Relaxed structures: GaAl3As4

Biaxial strain was applied to GaAl3As4 in the (001) plane. Positive strain is tensile. The atoms and the rest of the lattice relaxed, so that the only stress is the imposed one.

GaAl3As4 (P-43m), relaxed in r2SCAN (VASP):
{"group": "P-43m", "cell": {"a": 5.675}, "sites": [["Al", "3d", 0, 0, 0.5], ["As", "4e", 0.2495, 0.2495, 0.7505], ["Ga", "1b", 0.5, 0.5, 0.5]]}

GaAl3As4 (P-43m), relaxed in revTPSS (VASP):
{"group": "P-43m", "cell": {"a": 5.683}, "sites": [["Al", "3d", 0, 0, 0.5], ["As", "4e", 0.2497, 0.2497, 0.7503], ["Ga", "1b", 0.5, 0.5, 0.5]]}

GaAl3As4 (P-43m), -3% biaxial strain in the (001) plane, relaxed in r2SCAN (VASP):
{"group": "P-42m", "cell": {"a": 5.504, "c": 5.83}, "sites": [["Al", "1c", 0, 0, 0.5], ["Al", "2e", 0, 0.5, 0], ["As", "4n", 0.2493, 0.2493, 0.7502], ["Ga", "1b", 0.5, 0.5, 0.5]]}

GaAl3As4 (P-43m), -3% biaxial strain in the (001) plane, relaxed in PBEsol (GPAW):
{"group": "P-42m", "cell": {"a": 5.516, "c": 5.851}, "sites": [["Al", "1c", 0, 0, 0.5], ["Al", "2e", 0, 0.5, 0], ["As", "4n", 0.249, 0.249, 0.7504], ["Ga", "1b", 0.5, 0.5, 0.5]]}

GaAl3As4 (P-43m), -1.5% biaxial strain in the (001) plane, relaxed in r2SCAN (VASP):
{"group": "P-42m", "cell": {"a": 5.589, "c": 5.754}, "sites": [["Al", "1c", 0, 0, 0.5], ["Al", "2e", 0, 0.5, 0], ["As", "4n", 0.2494, 0.2494, 0.7503], ["Ga", "1b", 0.5, 0.5, 0.5]]}

GaAl3As4 (P-43m), -1.5% biaxial strain in the (001) plane, relaxed in PBEsol (GPAW):
{"group": "P-42m", "cell": {"a": 5.601, "c": 5.77}, "sites": [["Al", "1c", 0, 0, 0.5], ["Al", "2e", 0, 0.5, 0], ["As", "4n", 0.2492, 0.2492, 0.7506], ["Ga", "1b", 0.5, 0.5, 0.5]]}

GaAl3As4 (P-43m), +1.5% biaxial strain in the (001) plane, relaxed in r2SCAN (VASP):
{"group": "P-42m", "cell": {"a": 5.76, "c": 5.594}, "sites": [["Al", "1c", 0, 0, 0.5], ["Al", "2e", 0, 0.5, 0], ["As", "4n", 0.2495, 0.2495, 0.7507], ["Ga", "1b", 0.5, 0.5, 0.5]]}

GaAl3As4 (P-43m), +1.5% biaxial strain in the (001) plane, relaxed in PBEsol (GPAW):
{"group": "P-42m", "cell": {"a": 5.772, "c": 5.6}, "sites": [["Al", "1c", 0, 0, 0.5], ["Al", "2e", 0, 0.5, 0], ["As", "4n", 0.2494, 0.2494, 0.7509], ["Ga", "1b", 0.5, 0.5, 0.5]]}

GaAl3As4 (P-43m), +3% biaxial strain in the (001) plane, relaxed in r2SCAN (VASP):
{"group": "P-42m", "cell": {"a": 5.845, "c": 5.512}, "sites": [["Al", "1c", 0, 0, 0.5], ["Al", "2e", 0, 0.5, 0], ["As", "4n", 0.2495, 0.2495, 0.751], ["Ga", "1b", 0.5, 0.5, 0.5]]}

GaAl3As4 (P-43m), +3% biaxial strain in the (001) plane, relaxed in PBEsol (GPAW):
{"group": "P-42m", "cell": {"a": 5.857, "c": 5.51}, "sites": [["Al", "1c", 0, 0, 0.5], ["Al", "2e", 0, 0.5, 0], ["As", "4n", 0.2494, 0.2494, 0.7511], ["Ga", "1b", 0.5, 0.5, 0.5]]}

GaAl3As4 (P-43m), +3% biaxial strain in the (001) plane, relaxed in revTPSS (VASP):
{"group": "P-42m", "cell": {"a": 5.853, "c": 5.508}, "sites": [["Al", "1c", 0, 0, 0.5], ["Al", "2e", 0, 0.5, 0], ["As", "4n", 0.2497, 0.2497, 0.7508], ["Ga", "1b", 0.5, 0.5, 0.5]]}

GaAl3As4 (P-43m), +3% biaxial strain in the (001) plane, other dimensions held, relaxed in r2SCAN (VASP):
{"group": "P-42m", "cell": {"a": 5.845, "c": 5.675}, "sites": [["Al", "1c", 0, 0, 0.5], ["Al", "2e", 0, 0.5, 0], ["As", "4n", 0.2494, 0.2494, 0.7508], ["Ga", "1b", 0.5, 0.5, 0.5]]}

GaAl3As4 (P-43m), +3% biaxial strain in the (001) plane, other dimensions held, relaxed in PBEsol (GPAW):
{"group": "P-42m", "cell": {"a": 5.857, "c": 5.686}, "sites": [["Al", "1c", 0, 0, 0.5], ["Al", "2e", 0, 0.5, 0], ["As", "4n", 0.2493, 0.2493, 0.7509], ["Ga", "1b", 0.5, 0.5, 0.5]]}
